Monoclinic Ta2N2PI from first principles

This crystal was derived from Ta2N2PCl (Pc; itself made from TaNO by substitution) by replacing Cl by I.

We optimised the atoms and lattice with plane-wave PBE in VASP, keeping the symmetry. For comparison we relaxed it with the machine-learned potential PET-OMAD-S.

Computing times, on virtual CPUs of a shared server
Method | k-points | One run
PBE (VASP) | 6×6×6 | 2.6 min on 6 CPUs
r2SCAN (VASP) | 6×6×6 | 4.6 min on 12 CPUs
PET-OMAD-S | n/a | under 1 s on 1 CPU
One run is the wall time to compute the 12-atom cell from scratch, at fixed geometry with those k-points, plus any analysis of its bands, orbitals and charges, which differs between methods.

An atom moved by 1.7 Å as the cell relaxed, so its bonds may not be those that it was built with. The cell's proportions changed by 69% as it relaxed. A machine-learned potential finds that this structure, once disturbed, distorts and gains at least 74 meV per atom. The density of states is a broadened average over interpolated bands, and can be 20% or more from the value at the Fermi level itself. The formation energy's elemental references include the I2 molecule and orthorhombic P.

Formation energy (eV/atom): PBE gives −0.533, PET-OMAD-S gives −0.626
Volume per atom (Å³): PBE gives 20.79, PET-OMAD-S gives 19.16
Density of states within 0.4 eV of E_F (states/eV per atom): PBE gives 0.37

It has no band gap in PBE, and the states at the Fermi level are mainly Ta d.

At 0 K, PET-OMAD-S finds it unstable, with imaginary vibration at the zone centre (down to 196i cm⁻¹).

The crystal is monoclinic, Pc (No. 7), with a = 9.052 Å, b = 5.234 Å, c = 5.267 Å, β = 91.8°. Its sites are N 2a (0.456, 0.488, 0.018), 2a (0.547, 0.004, 0.522); P 2a (0.813, 0.484, 0.038); I 2a (0.171, 0.202, 0.403); Ta 2a (0.412, 0.213, 0.749), 2a (0.601, 0.301, 0.269).